ScPb2NbO6 (P4/mmm)

The starting structure is that of PbTiO3 (Pm-3m), with Ti replaced by equal parts of Sc and Nb in one ordered arrangement.

PBEsol: plane-wave DFT (GPAW), gave the structure
HSE06: hybrid DFT (VASP), at the PBEsol geometry
MACE-MPA-0+D3(BJ): machine-learned potential, relaxed for itself
LAK: meta-GGA DFT (VASP), at the PBEsol geometry

Computing times, on virtual CPUs of a shared server
Method | k-points | One run
PBEsol (GPAW) | 6×6×3 | 2.9 min on 2 CPUs
LAK (VASP) | 6×6×3 | not given
HSE06 (VASP) | 3×3×2 | not given
MACE-MPA-0+D3(BJ) | n/a | under 1 s on 1 CPU
One run is the wall time to compute the 10-atom cell from scratch, at fixed geometry with those k-points, plus any analysis of its bands, orbitals and charges, which differs between methods.

A machine-learned potential finds that this structure, once disturbed, distorts and gains at least 28 meV per atom. Spin-orbit coupling is left out of the properties listed below, though the crystal holds Pb.

{"space_group": "P4/mmm (No. 123)", "abc_angstrom": [4.037, 4.037, 8.119], "angles": [90, 90, 90], "sites": [["O", "2f", 0, 0.5, 0], ["O", "2h", 0.5, 0.5, 0.2396], ["O", "2e", 0, 0.5, 0.5], ["Sc", "1d", 0.5, 0.5, 0.5], ["Nb", "1c", 0.5, 0.5, 0], ["Pb", "2g", 0, 0, 0.279]]}

Sc has 6 O at 2.02 to 2.11 Å; Nb has 6 O at 1.95 to 2.02 Å.

At 0 K, MACE-MPA-0+D3(BJ) finds it unstable, with imaginary vibration at the zone centre (down to 192i cm⁻¹).

Method | Band gap (eV) | Formation energy (eV/atom) | Volume per atom (Å³)
PBEsol | 1.34 | −2.318 | 13.23
HSE06 | 2.36 | n/a | n/a
MACE-MPA-0+D3(BJ) | n/a | −2.423 | 13.70
LAK | 1.94 | n/a | n/a

In PBEsol the gap is direct; the valence edge is mainly O p and Pb s; the conduction edge is mainly Nb d.